W4Mo3C7 (P-6m2)

The starting structure is that of WC (P-6m2), with 3/7 of the W replaced by Mo in one ordered arrangement.

How was it computed?
r2SCAN: meta-GGA DFT (our DFT code), gave the structure
PBEsol: plane-wave DFT (our DFT code), relaxed for itself
PET-MAD-S 1.6: machine-learned potential, relaxed for itself
HSE06: hybrid DFT (our DFT code), relaxed for itself

Computing times, on virtual CPUs of a shared AMD EPYC server
Method | k-points | One run
r2SCAN (our DFT code) | 12×12×2 | 66 s on 1 CPU
r2SCAN (GPAW) | 12×12×2 | not given
PBEsol (our DFT code) | 12×12×2 | 33 s on 1 CPU
OFR2 (VASP) | 12×12×2 | not given
r2SCAN+SOC (our DFT code) | 12×12×2 | 92 s on 2 CPUs
HSE06 (our DFT code) | 11×11×2 | 51 s on 6 CPUs
PET-MAD-S 1.6 | n/a | under 1 s on 1 CPU
PBEsol+DMFT (w2dynamics) | 16×16×2 | not given
One run is the wall time to compute the 14-atom cell from scratch, at fixed geometry with those k-points, plus any analysis of its bands, orbitals and charges, which differs between methods. DMFT's k-points and times are for primitive cells, which can have fewer atoms, and one run covers its bands and all the iterations of its loop.

The formation energy's elemental references include diamond-cubic C. HSE06 tends to make a metal's bands too wide and its moments too large, so a GGA is often nearer to measurement. The density of states is a broadened average over interpolated bands, and can be 20% or more from the value at the Fermi level itself.

Where are the atoms?
The crystal is hexagonal (P-6m2). Its primitive cell in POSCAR format:
W4Mo3C7
1.0
2.9115 0 0
-1.4558 2.5215 0
0 0 19.8048
C Mo W
7 3 4
Direct
0.6667 0.3333 0.7856
0.6667 0.3333 0.9286
0.6667 0.3333 0.0714
0.6667 0.3333 0.2144
0.6667 0.3333 0.3574
0.6667 0.3333 0.5
0.6667 0.3333 0.6426
0 0 0
0 0 0.4289
0 0 0.5711
0 0 0.7139
0 0 0.8572
0 0 0.1428
0 0 0.2861

What does the calculation predict?
Method | Formation energy (eV/atom) | Bulk modulus (GPa) | Density of states within 0.4 eV of E_F (states/eV per atom) | Shear modulus (GPa)
r2SCAN | −0.225 | n/a | 0.18 | n/a
PBEsol | −0.238 | 393 | 0.19 | 284
PET-MAD-S 1.6 | −0.212 | 309 | n/a | 201
HSE06 | −0.203 | 411 | 0.13 | 298

What is known of its stability?
At 0 K, PBEsol finds no imaginary vibration at the zone centre.